Relaxed structures: Co2MoVP4

A uniaxial stress strained Co2MoVP4 along [0001]. Positive strain is tensile. The atoms and the rest of the lattice relaxed, so that the only stress is the imposed one.

Co2MoVP4 (P-6m2), -1.5% uniaxial strain along [0001], relaxed in LDA (GPAW):
{"group": "P-6m2", "cell": {"a": 3.251, "c": 10.748}, "sites": [["Co", "2g", 0, 0, 0.2522], ["Mo", "1a", 0, 0, 0], ["P", "2h", "1/3", "2/3", 0.1456], ["P", "2i", "2/3", "1/3", 0.3657], ["V", "1b", 0, 0, 0.5]]}

Co2MoVP4 (P-6m2), +1.5% uniaxial strain along [0001], relaxed in LDA (GPAW):
{"group": "P-6m2", "cell": {"a": 3.218, "c": 11.076}, "sites": [["Co", "2g", 0, 0, 0.2511], ["Mo", "1a", 0, 0, 0], ["P", "2h", "1/3", "2/3", 0.1441], ["P", "2i", "2/3", "1/3", 0.3666], ["V", "1b", 0, 0, 0.5]]}

Co2MoVP4 (P-6m2), +3% uniaxial strain along [0001], relaxed in LDA (GPAW):
{"group": "P-6m2", "cell": {"a": 3.202, "c": 11.239}, "sites": [["Co", "2g", 0, 0, 0.2506], ["Mo", "1a", 0, 0, 0], ["P", "2h", "1/3", "2/3", 0.1433], ["P", "2i", "2/3", "1/3", 0.3669], ["V", "1b", 0, 0, 0.5]]}

Co2MoVP4 (P-6m2), +3% uniaxial strain along [0001], other dimensions held, relaxed in LDA (GPAW):
{"group": "P-6m2", "cell": {"a": 3.234, "c": 11.239}, "sites": [["Co", "2g", 0, 0, 0.2505], ["Mo", "1a", 0, 0, 0], ["P", "2h", "1/3", "2/3", 0.1434], ["P", "2i", "2/3", "1/3", 0.3666], ["V", "1b", 0, 0, 0.5]]}
